Relaxed structures: Hf3Ti3GeSi2

Films of Hf3Ti3GeSi2 with (10-10) faces were cut to different thicknesses. Each has the bulk's composition, and bare surfaces. Indices refer to the conventional cell of the ordered crystal (P-62m). The in-plane lattice was held at the bulk's, and all atoms relaxed.

Hf3Ti3GeSi2 (P-62m), relaxed in r2SCAN+D3(BJ)-ATM:
{"group": "P-62m", "cell": {"a": 7.001, "c": 3.629}, "sites": [["Ge", "1a", 0, 0, 0], ["Hf", "3f", 0, 0.5923, 0], ["Si", "2d", "1/3", "2/3", 0.5], ["Ti", "3g", 0, 0.2547, 0.5]]}

The (10-10) surface of Hf3Ti3GeSi2 (P-62m), 6.0 Å film, relaxed in r2SCAN:
9
Lattice="7.0221 0 0 0 3.6434 0 0 0 17.9272" pbc="T T F"
Hf 1.99 0 6.641
Si 0.008 1.822 7.024
Ti 4.403 1.822 7.266
Ge 3.608 0 8.964
Hf 6.385 0 8.964
Ti 1.784 1.822 8.964
Ti 4.403 1.822 10.661
Si 0.008 1.822 10.903
Hf 1.99 0 11.286

The (10-10) surface of Hf3Ti3GeSi2 (P-62m), 6.0 Å film, relaxed in PBEsol:
9
Lattice="6.9827 0 0 0 3.6087 0 0 0 17.9272" pbc="T T F"
Hf 2.001 0 6.658
Si 0.007 1.804 7.029
Ti 4.386 1.804 7.288
Ge 3.571 0 8.964
Hf 6.321 0 8.964
Ti 1.759 1.804 8.964
Ti 4.386 1.804 10.639
Si 0.007 1.804 10.898
Hf 2.001 0 11.269

The (10-10) surface of Hf3Ti3GeSi2 (P-62m), 12.1 Å film, relaxed in r2SCAN:
18
Lattice="7.0221 0 0 0 3.6434 0 0 0 23.9738" pbc="T T F"
Hf 1.949 0 6.649
Si 7.013 1.822 7.029
Ti 4.403 1.822 7.264
Ge 3.572 0 8.887
Hf 6.382 0 8.954
Ti 1.757 1.822 8.976
Ti 4.411 1.822 10.506
Si 0.011 1.822 10.983
Hf 2.102 0 11.424
Hf 5.613 0 12.549
Si 3.522 1.822 12.991
Ti 0.9 1.822 13.468
Hf 2.871 0 15.02
Ti 5.268 1.822 14.997
Ge 0.061 0 15.087
Ti 0.892 1.822 16.71
Si 3.502 1.822 16.945
Hf 5.46 0 17.325

The (10-10) surface of Hf3Ti3GeSi2 (P-62m), 12.1 Å film, relaxed in PBEsol:
18
Lattice="6.9827 0 0 0 3.6087 0 0 0 23.9738" pbc="T T F"
Hf 1.962 0 6.687
Si 6.973 1.804 7.05
Ti 4.385 1.804 7.305
Ge 3.546 0 8.919
Hf 6.333 0 8.966
Ti 1.738 1.804 8.988
Ti 4.388 1.804 10.524
Si 0.008 1.804 10.984
Hf 2.088 0 11.428
Hf 5.579 0 12.546
Si 3.499 1.804 12.99
Ti 0.897 1.804 13.45
Hf 2.842 0 15.008
Ti 5.229 1.804 14.986
Ge 0.054 0 15.055
Ti 0.894 1.804 16.668
Si 3.482 1.804 16.924
Hf 5.454 0 17.287

The (10-10) surface of Hf3Ti3GeSi2 (P-62m), 18.1 Å film, relaxed in r2SCAN:
27
Lattice="7.0221 0 0 0 3.6434 0 0 0 30.0205" pbc="T T F"
Hf 1.943 0 6.631
Si 7.008 1.822 7.012
Ti 4.398 1.822 7.251
Ge 3.569 0 8.873
Hf 6.381 0 8.939
Ti 1.754 1.822 8.955
Ti 4.407 1.822 10.488
Si 0.012 1.822 10.969
Hf 2.1 0 11.404
Hf 5.598 0 12.529
Si 3.516 1.822 12.987
Ti 0.903 1.822 13.46
Ge 0.004 0 15.01
Hf 2.868 0 15.01
Ti 5.238 1.822 15.01
Ti 0.903 1.822 16.561
Si 3.516 1.822 17.034
Hf 5.598 0 17.491
Hf 2.1 0 18.616
Si 0.012 1.822 19.051
Ti 4.407 1.822 19.533
Ge 3.569 0 21.148
Hf 6.381 0 21.082
Ti 1.754 1.822 21.065
Ti 4.398 1.822 22.77
Si 7.008 1.822 23.009
Hf 1.943 0 23.389

The (10-10) surface of Hf3Ti3GeSi2 (P-62m), 18.1 Å film, relaxed in PBEsol:
27
Lattice="6.9827 0 0 0 3.6087 0 0 0 30.0205" pbc="T T F"
Hf 1.957 0 6.687
Si 6.97 1.804 7.051
Ti 4.382 1.804 7.31
Ge 3.543 0 8.922
Hf 6.333 0 8.969
Ti 1.736 1.804 8.987
Ti 4.386 1.804 10.522
Si 0.01 1.804 10.99
Hf 2.086 0 11.425
Hf 5.566 0 12.545
Si 3.494 1.804 13
Ti 0.899 1.804 13.463
Ge 0.003 0 15.01
Hf 2.848 0 15.01
Ti 5.2 1.804 15.01
Ti 0.899 1.804 16.558
Si 3.494 1.804 17.021
Hf 5.566 0 17.475
Hf 2.086 0 18.596
Si 0.01 1.804 19.03
Ti 4.386 1.804 19.499
Ti 1.736 1.804 21.034
Ge 3.543 0 21.099
Hf 6.333 0 21.051
Ti 4.382 1.804 22.71
Si 6.97 1.804 22.97
Hf 1.957 0 23.333

The (10-10) surface of Hf3Ti3GeSi2 (P-62m), 18.1 Å film, relaxed in r2SCAN+D3(BJ)-ATM:
27
Lattice="7.0008 0 0 0 3.6293 0 0 0 30.0205" pbc="T T F"
Hf 1.943 0 6.645
Si 6.987 1.815 7.031
Ti 4.386 1.815 7.267
Ge 3.557 0 8.891
Hf 6.361 0 8.958
Ti 1.746 1.815 8.974
Ti 4.395 1.815 10.502
Si 0.011 1.815 10.982
Hf 2.093 0 11.416
Hf 5.58 0 12.537
Si 3.505 1.815 12.993
Ti 0.901 1.815 13.464
Ge 0.003 0 15.01
Hf 2.859 0 15.01
Ti 5.219 1.815 15.01
Ti 0.901 1.815 16.557
Si 3.505 1.815 17.028
Hf 5.58 0 17.484
Hf 2.093 0 18.605
Si 0.011 1.815 19.039
Ti 4.395 1.815 19.518
Ti 1.746 1.815 21.046
Ge 3.557 0 21.13
Hf 6.361 0 21.063
Ti 4.386 1.815 22.753
Si 6.987 1.815 22.99
Hf 1.943 0 23.375
